Computed properties of Ti4CuNi7Al4 (P-43m)

This crystal was modelled from TiCu2Al (Fm-3m) by replacing 87.5% of the Cu by Ni in an ordered pattern.

Method
The geometry is from r2SCAN (VASP, 500 eV cutoff) under symmetry constraints.

Computing times, on virtual CPUs of a shared Intel Xeon server
Method | k-points | One run
r2SCAN (VASP) | 5×5×5 | 3.1 min on 4 CPUs
One run is the wall time to compute the 16-atom cell from scratch, at fixed geometry with those k-points, plus any analysis of its bands, orbitals and charges, which differs between methods.

The properties listed below are for a state with no moment on Ni. Optical values are for the mean permittivity over polarisations, from direct transitions, broadened by 0.1 eV or more, and lack excitons, local fields and phonons. They have a k-mesh of their own (8×8×8), which can leave them a few per cent off. Free electrons have Gaussian fillings of 0.2 eV here, and an assumed damping of 0.1 eV. In tests on known metals, the reflectance of orange or red light was typically 5 points off, but up to 30 in coloured ones such as copper and gold. In tests on known crystals, the index and extinction at 193 nm were typically 0.1 off, and at times 0.6. The density of states is a broadened average over interpolated bands, and can be 20% or more from the value at the Fermi level itself.

Structure
The crystal is cubic (P-43m). Its primitive cell in extended XYZ format, in Å:
16
Lattice="-5.8648 0 0 0 0 -5.8648 0 -5.8648 0" pbc="T T T"
Al -2.931 -2.934 -2.931
Al -2.931 -5.863 -0.002
Al -0.002 -5.863 -2.931
Al -0.002 -2.934 -0.002
Ti -0.016 -5.849 -0.016
Ti -0.016 -2.948 -2.917
Ti -2.917 -2.948 -0.016
Ti -2.917 -5.849 -2.917
Ni -4.399 -4.399 -4.399
Ni -4.399 -1.466 -1.466
Ni -1.466 -1.466 -4.399
Ni -1.466 -4.399 -1.466
Ni -1.466 -1.466 -1.466
Ni -1.466 -4.399 -4.399
Ni -4.399 -4.399 -1.466
Cu -4.399 -1.466 -4.399

Properties
Property | r2SCAN
Formation energy (eV/atom) | −0.611
Volume per atom (Å³) | 12.61
Reflectance at 589 nm (%) | 46.2
Refractive index at 589 nm | 3.73
Extinction coefficient at 193 nm | 1.97
Density of states within 0.4 eV of E_F (states/eV per atom) | 0.68

It has no band gap in r2SCAN, and the states at the Fermi level are mainly Ni d and Ti d. The force field EAM disagrees on the volume per atom, giving 13.98 Å³.